Trigonal HfZrTa2N4 from first principles

This crystal was modelled from HfZrV2N4 (R3m; itself made from HfN by substitution) by replacing V by Ta.

The geometry is from r2SCAN (VASP, 520 eV cutoff) under symmetry constraints. Values from the machine-learned potential PET-OMat-S follow a separate relaxation.

Computing times, on virtual CPUs of a shared Intel Xeon server
Method | k-points | One run
r2SCAN (VASP) | 12×12×12 | 3.6 min on 6 CPUs
HSE06 (VASP) | 10×10×10 | 2.2 h on 16 CPUs
PET-OMat-S | n/a | under 1 s on 1 CPU
One run is the wall time to compute the 8-atom cell from scratch, at fixed geometry with those k-points, plus any analysis of its bands, orbitals and charges, which differs between methods. HSE06 (VASP) takes its exact exchange from every second k-point along each axis.

A machine-learned potential finds that this structure, once disturbed, distorts and gains at least 22 meV per atom. The density of states is a broadened average over interpolated bands, and can be 20% or more from the value at the Fermi level itself.

The crystal is trigonal, R3m (No. 160, hexagonal axes), with a = 3.171 Å, c = 30.861 Å. Its sites are N 3a (0, 0, 0.3776), 3a (0, 0, 0.1271), 3a (0, 0, 0.8748), 3a (0, 0, 0.6202); Ta 3a (0, 0, 0.5014), 3a (0, 0, 0.2483); Zr 3a (0, 0, 0.9989); Hf 3a (0, 0, 0.7516).

Property | Method and value
Formation energy (eV/atom) | r2SCAN gives −1.491, PET-OMat-S gives −1.371
Volume per atom (Å³) | r2SCAN gives 11.20, PET-OMat-S gives 11.32
Bulk modulus (GPa) | PET-OMat-S gives 273
Density of states at E_F (states/eV per atom) | r2SCAN gives 0.37

It has no band gap in r2SCAN. It has none in HSE06 either.

At 0 K, PET-OMat-S finds it unstable, with imaginary vibration in a supercell of 32 atoms (down to 157i cm⁻¹).